Relaxed structures: K3FeO4

In K3FeO4, every K atom was replaced by Na, Rb or Cs. Each began in the structure of K3FeO4, and the atoms and the lattice relaxed within its symmetry.

K3FeO4 (I4/mmm), spin-polarized, relaxed in HSE06 (VASP):
{"group": "I4/mmm", "cell": {"a": 6.234, "c": 7.371}, "sites": [["Fe", "2b", 0, 0, 0.5], ["K", "2a", 0, 0, 0], ["K", "4d", 0, 0.5, 0.25], ["O", "8h", 0.2009, 0.2009, 0.5]]}

K3FeO4 (I4/mmm), spin-polarized, relaxed in PBEsol (VASP):
{"group": "I4/mmm", "cell": {"a": 6.191, "c": 7.191}, "sites": [["Fe", "2b", 0, 0, 0.5], ["K", "2a", 0, 0, 0], ["K", "4d", 0, 0.5, 0.25], ["O", "8h", 0.2031, 0.2031, 0.5]]}

K3FeO4 (I4/mmm), spin-polarized, relaxed in r2SCAN (VASP):
{"group": "I4/mmm", "cell": {"a": 6.22, "c": 7.176}, "sites": [["Fe", "2b", 0, 0, 0.5], ["K", "2a", 0, 0, 0], ["K", "4d", 0, 0.5, 0.25], ["O", "8h", 0.2025, 0.2025, 0.5]]}

K3FeO4 (I4/mmm), spin-polarized, relaxed in SCAN+rVV10 (VASP):
{"group": "I4/mmm", "cell": {"a": 6.194, "c": 7.039}, "sites": [["Fe", "2b", 0, 0, 0.5], ["K", "2a", 0, 0, 0], ["K", "4d", 0, 0.5, 0.25], ["O", "8h", 0.2026, 0.2026, 0.5]]}

K3FeO4 (I4/mmm), spin-polarized, relaxed in HSE03 (VASP):
{"group": "I4/mmm", "cell": {"a": 6.236, "c": 7.373}, "sites": [["Fe", "2b", 0, 0, 0.5], ["K", "2a", 0, 0, 0], ["K", "4d", 0, 0.5, 0.25], ["O", "8h", 0.201, 0.201, 0.5]]}

Na3FeO4 (I4/mmm), spin-polarized, not the ground state, unstable to distortion according to a learned potential, relaxed in PBEsol (VASP):
{"group": "I4/mmm", "cell": {"a": 5.681, "c": 6.448}, "sites": [["Fe", "2b", 0, 0, 0.5], ["Na", "2a", 0, 0, 0], ["Na", "4d", 0, 0.5, 0.25], ["O", "8h", 0.2206, 0.2206, 0.5]]}

Na3FeO4 (I4/mmm), spin-polarized, not the ground state, unstable to distortion according to a learned potential, relaxed in r2SCAN (VASP):
{"group": "I4/mmm", "cell": {"a": 5.665, "c": 6.414}, "sites": [["Fe", "2b", 0, 0, 0.5], ["Na", "2a", 0, 0, 0], ["Na", "4d", 0, 0.5, 0.25], ["O", "8h", 0.2214, 0.2214, 0.5]]}

Rb3FeO4 (I4/mmm), spin-polarized, relaxed in PBEsol (VASP):
{"group": "I4/mmm", "cell": {"a": 6.418, "c": 7.518}, "sites": [["Fe", "2b", 0, 0, 0.5], ["O", "8h", 0.1963, 0.1963, 0.5], ["Rb", "2a", 0, 0, 0], ["Rb", "4d", 0, 0.5, 0.25]]}

Rb3FeO4 (I4/mmm), spin-polarized, relaxed in r2SCAN (VASP):
{"group": "I4/mmm", "cell": {"a": 6.468, "c": 7.528}, "sites": [["Fe", "2b", 0, 0, 0.5], ["O", "8h", 0.1951, 0.1951, 0.5], ["Rb", "2a", 0, 0, 0], ["Rb", "4d", 0, 0.5, 0.25]]}

Cs3FeO4 (I4/mmm), spin-polarized, unstable to distortion according to a learned potential, relaxed in SCAN+rVV10 (VASP):
{"group": "I4/mmm", "cell": {"a": 6.706, "c": 7.87}, "sites": [["Cs", "2a", 0, 0, 0], ["Cs", "4d", 0, 0.5, 0.25], ["Fe", "2b", 0, 0, 0.5], ["O", "8h", 0.1878, 0.1878, 0.5]]}

Cs3FeO4 (I4/mmm), spin-polarized, unstable to distortion according to a learned potential, relaxed in HSE03 (VASP):
{"group": "I4/mmm", "cell": {"a": 6.739, "c": 8.24}, "sites": [["Cs", "2a", 0, 0, 0], ["Cs", "4d", 0, 0.5, 0.25], ["Fe", "2b", 0, 0, 0.5], ["O", "8h", 0.1867, 0.1867, 0.5]]}

Rb3FeO4 (I4/mmm), held on the lattice of K3FeO4, spin-polarized, relaxed in HSE06 (VASP) (doubtful: two programs disagree under PBEsol):
{"group": "I4/mmm", "cell": {"a": 6.234, "c": 7.371}, "sites": [["Fe", "2b", 0, 0, 0.5], ["O", "8h", 0.1994, 0.1994, 0.5], ["Rb", "2a", 0, 0, 0], ["Rb", "4d", 0, 0.5, 0.25]]}

Rb3FeO4 (I4/mmm), held on the lattice of K3FeO4, spin-polarized, relaxed in PBEsol (VASP) (doubtful):
{"group": "I4/mmm", "cell": {"a": 6.191, "c": 7.191}, "sites": [["Fe", "2b", 0, 0, 0.5], ["O", "8h", 0.1977, 0.1977, 0.5], ["Rb", "2a", 0, 0, 0], ["Rb", "4d", 0, 0.5, 0.25]]}

Rb3FeO4 (I4/mmm), held on the lattice of K3FeO4, spin-polarized, relaxed in r2SCAN (VASP) (doubtful: two programs disagree under PBEsol):
{"group": "I4/mmm", "cell": {"a": 6.22, "c": 7.176}, "sites": [["Fe", "2b", 0, 0, 0.5], ["O", "8h", 0.2007, 0.2007, 0.5], ["Rb", "2a", 0, 0, 0], ["Rb", "4d", 0, 0.5, 0.25]]}
